Relaxed structures: Li4Nb4SO7

Biaxial strain was applied to Li4Nb4SO7 in the (001) plane. Positive strain is tensile. Indices refer to the conventional cell of the ordered crystal (Cm). The atoms and the rest of the lattice relaxed, so that the only stress is the imposed one.

Li4Nb4SO7 (Cm), +0.75% biaxial strain in the (001) plane, relaxed in r2SCAN (VASP):
{"group": "Cm", "cell": {"a": 22.596, "b": 2.982, "c": 5.103, "beta": 102.06}, "sites": [["Li", "2a", 0.0008, 0, 0.0051], ["Li", "2a", 0.0014, 0.5, 0.505], ["Li", "2a", 0.2257, 0.5, 0.6921], ["Li", "2a", 0.2596, 0, 0.1818], ["Nb", "2a", 0.1198, 0, 0.4499], ["Nb", "2a", 0.1206, 0.5, 0.9543], ["Nb", "2a", 0.3843, 0, 0.0747], ["Nb", "2a", 0.3845, 0.5, 0.5639], ["O", "2a", 0.0609, 0.5, 0.2301], ["O", "2a", 0.0615, 0, 0.7322], ["O", "2a", 0.1785, 0.5, 0.338], ["O", "2a", 0.1811, 0, 0.8432], ["O", "2a", 0.326, 0.5, 0.1842], ["O", "2a", 0.4434, 0, 0.7937], ["O", "2a", 0.4447, 0.5, 0.287], ["S", "2a", 0.3073, 0, 0.6648]]}

Li4Nb4SO7 (Cm), +0.75% biaxial strain in the (001) plane, relaxed in PBEsol (VASP):
{"group": "Cm", "cell": {"a": 22.506, "b": 2.968, "c": 5.078, "beta": 101.89}, "sites": [["Li", "2a", 0.0007, 0, 0.008], ["Li", "2a", 0.0016, 0.5, 0.509], ["Li", "2a", 0.2258, 0.5, 0.6917], ["Li", "2a", 0.259, 0, 0.1821], ["Nb", "2a", 0.12, 0, 0.4477], ["Nb", "2a", 0.1206, 0.5, 0.9517], ["Nb", "2a", 0.3842, 0, 0.0761], ["Nb", "2a", 0.3846, 0.5, 0.5652], ["O", "2a", 0.0612, 0.5, 0.2288], ["O", "2a", 0.0617, 0, 0.7306], ["O", "2a", 0.1786, 0.5, 0.3342], ["O", "2a", 0.1807, 0, 0.8403], ["O", "2a", 0.326, 0.5, 0.1859], ["O", "2a", 0.4432, 0, 0.7944], ["O", "2a", 0.4445, 0.5, 0.2874], ["S", "2a", 0.3075, 0, 0.667]]}

Li4Nb4SO7 (Cm), +1.5% biaxial strain in the (001) plane, relaxed in r2SCAN (VASP):
{"group": "Cm", "cell": {"a": 22.764, "b": 3.005, "c": 5.092, "beta": 102.27}, "sites": [["Li", "2a", 0.0007, 0, 0.0064], ["Li", "2a", 0.0018, 0.5, 0.5123], ["Li", "2a", 0.2253, 0.5, 0.6919], ["Li", "2a", 0.2615, 0, 0.177], ["Nb", "2a", 0.1194, 0, 0.4512], ["Nb", "2a", 0.1204, 0.5, 0.9559], ["Nb", "2a", 0.3845, 0.5, 0.5621], ["Nb", "2a", 0.3845, 0, 0.073], ["O", "2a", 0.0608, 0.5, 0.2304], ["O", "2a", 0.0615, 0, 0.733], ["O", "2a", 0.1774, 0.5, 0.3407], ["O", "2a", 0.1806, 0, 0.8449], ["O", "2a", 0.3266, 0.5, 0.181], ["O", "2a", 0.4431, 0, 0.7924], ["O", "2a", 0.4443, 0.5, 0.2862], ["S", "2a", 0.3075, 0, 0.6617]]}

Li4Nb4SO7 (Cm), +1.5% biaxial strain in the (001) plane, relaxed in PBEsol (VASP):
{"group": "Cm", "cell": {"a": 22.674, "b": 2.99, "c": 5.067, "beta": 102.07}, "sites": [["Li", "2a", 0.0008, 0, 0.0088], ["Li", "2a", 0.0017, 0.5, 0.5094], ["Li", "2a", 0.2255, 0.5, 0.6909], ["Li", "2a", 0.2602, 0, 0.1779], ["Nb", "2a", 0.1197, 0, 0.449], ["Nb", "2a", 0.1205, 0.5, 0.953], ["Nb", "2a", 0.3843, 0, 0.0756], ["Nb", "2a", 0.3845, 0.5, 0.5648], ["O", "2a", 0.0613, 0.5, 0.2293], ["O", "2a", 0.0619, 0, 0.7314], ["O", "2a", 0.1777, 0.5, 0.3366], ["O", "2a", 0.1803, 0, 0.842], ["O", "2a", 0.3266, 0.5, 0.1842], ["O", "2a", 0.4428, 0, 0.7942], ["O", "2a", 0.4442, 0.5, 0.2875], ["S", "2a", 0.3078, 0, 0.6652]]}

Li4Nb4SO7 (Cm), +2.25% biaxial strain in the (001) plane, relaxed in r2SCAN (VASP):
{"group": "Cm", "cell": {"a": 22.934, "b": 3.027, "c": 5.08, "beta": 102.56}, "sites": [["Li", "2a", 0.0004, 0, 0.0128], ["Li", "2a", 0.0022, 0.5, 0.5145], ["Li", "2a", 0.2253, 0.5, 0.6906], ["Li", "2a", 0.2618, 0, 0.1682], ["Nb", "2a", 0.1193, 0, 0.4531], ["Nb", "2a", 0.1203, 0.5, 0.9577], ["Nb", "2a", 0.3845, 0.5, 0.561], ["Nb", "2a", 0.3845, 0, 0.0717], ["O", "2a", 0.061, 0.5, 0.2311], ["O", "2a", 0.0619, 0, 0.7336], ["O", "2a", 0.1766, 0.5, 0.3435], ["O", "2a", 0.1805, 0, 0.8474], ["O", "2a", 0.3271, 0.5, 0.1781], ["O", "2a", 0.4427, 0, 0.7925], ["O", "2a", 0.444, 0.5, 0.2863], ["S", "2a", 0.3078, 0, 0.658]]}

Li4Nb4SO7 (Cm), +2.25% biaxial strain in the (001) plane, relaxed in PBEsol (VASP):
{"group": "Cm", "cell": {"a": 22.843, "b": 3.012, "c": 5.055, "beta": 102.22}, "sites": [["Li", "2a", 0.0009, 0, 0.0099], ["Li", "2a", 0.0018, 0.5, 0.5103], ["Li", "2a", 0.2251, 0.5, 0.6895], ["Li", "2a", 0.2617, 0, 0.1736], ["Nb", "2a", 0.1194, 0, 0.45], ["Nb", "2a", 0.1203, 0.5, 0.9541], ["Nb", "2a", 0.3845, 0, 0.0754], ["Nb", "2a", 0.3845, 0.5, 0.5647], ["O", "2a", 0.0613, 0.5, 0.2296], ["O", "2a", 0.0621, 0, 0.732], ["O", "2a", 0.1768, 0.5, 0.3384], ["O", "2a", 0.1799, 0, 0.8432], ["O", "2a", 0.3273, 0.5, 0.183], ["O", "2a", 0.4424, 0, 0.7943], ["O", "2a", 0.4438, 0.5, 0.2878], ["S", "2a", 0.3081, 0, 0.6639]]}

Li4Nb4SO7 (Cm), +2.25% biaxial strain in the (001) plane, other dimensions held, relaxed in r2SCAN (VASP):
{"group": "Cm", "cell": {"a": 22.934, "b": 3.027, "c": 5.119, "beta": 102.18}, "sites": [["Li", "2a", 0.0005, 0, 0.0138], ["Li", "2a", 0.0021, 0.5, 0.5139], ["Li", "2a", 0.2249, 0.5, 0.6864], ["Li", "2a", 0.2622, 0, 0.1743], ["Nb", "2a", 0.1192, 0, 0.4498], ["Nb", "2a", 0.1202, 0.5, 0.9544], ["Nb", "2a", 0.3846, 0.5, 0.5635], ["Nb", "2a", 0.3846, 0, 0.0745], ["O", "2a", 0.0611, 0.5, 0.2298], ["O", "2a", 0.0619, 0, 0.7322], ["O", "2a", 0.1765, 0.5, 0.3385], ["O", "2a", 0.18, 0, 0.8417], ["O", "2a", 0.3274, 0.5, 0.1835], ["O", "2a", 0.4426, 0, 0.7933], ["O", "2a", 0.444, 0.5, 0.2868], ["S", "2a", 0.3082, 0, 0.6636]]}

Li4Nb4SO7 (Cm), +2.25% biaxial strain in the (001) plane, other dimensions held, relaxed in PBEsol (VASP):
{"group": "Cm", "cell": {"a": 22.844, "b": 3.012, "c": 5.095, "beta": 101.97}, "sites": [["Li", "2a", 0.0009, 0, 0.0097], ["Li", "2a", 0.0019, 0.5, 0.5101], ["Li", "2a", 0.2247, 0.5, 0.6862], ["Li", "2a", 0.2621, 0, 0.1765], ["Nb", "2a", 0.1193, 0, 0.4482], ["Nb", "2a", 0.1202, 0.5, 0.9525], ["Nb", "2a", 0.3846, 0, 0.0773], ["Nb", "2a", 0.3847, 0.5, 0.5661], ["O", "2a", 0.0614, 0.5, 0.2292], ["O", "2a", 0.0621, 0, 0.7317], ["O", "2a", 0.1766, 0.5, 0.3355], ["O", "2a", 0.1794, 0, 0.8395], ["O", "2a", 0.3276, 0.5, 0.1868], ["O", "2a", 0.4423, 0, 0.7947], ["O", "2a", 0.4438, 0.5, 0.2881], ["S", "2a", 0.3085, 0, 0.6679]]}
